Relaxed structures: YCl

Sheets with different numbers of (0001) layers were taken from layered YCl, stacked as in the bulk. Each sheet stands free in vacuum, and its atoms and in-plane lattice relaxed.

A sheet of YCl (R-3m), 3 layers, relaxed in r2SCAN+D3(BJ) (VASP):
12
Lattice="3.7287 0 0 -1.8644 3.2292 0 0 0 37.9631" pbc="T T F"
Cl 1.864 1.076 6.487
Y 0 2.153 8.226
Y 0 0 11.075
Cl 1.864 1.076 12.808
Cl 0 0 15.826
Y 1.864 1.076 17.557
Y 0 2.153 20.406
Cl 0 0 22.137
Cl 0 2.153 25.155
Y 0 0 26.888
Y 1.864 1.076 29.737
Cl 0 2.153 31.476

A sheet of YCl (R-3m), 3 layers, relaxed in rev-vdW-DF2 (VASP):
12
Lattice="3.683 0 0 -1.8415 3.1896 0 0 0 37.9631" pbc="T T F"
Cl 1.841 1.063 6.457
Y 0 2.126 8.225
Y 0 0 11.052
Cl 1.841 1.063 12.817
Cl 0 0 15.803
Y 1.841 1.063 17.568
Y 0 2.126 20.395
Cl 0 0 22.16
Cl 0 2.126 25.146
Y 0 0 26.911
Y 1.841 1.063 29.738
Cl 0 2.126 31.506
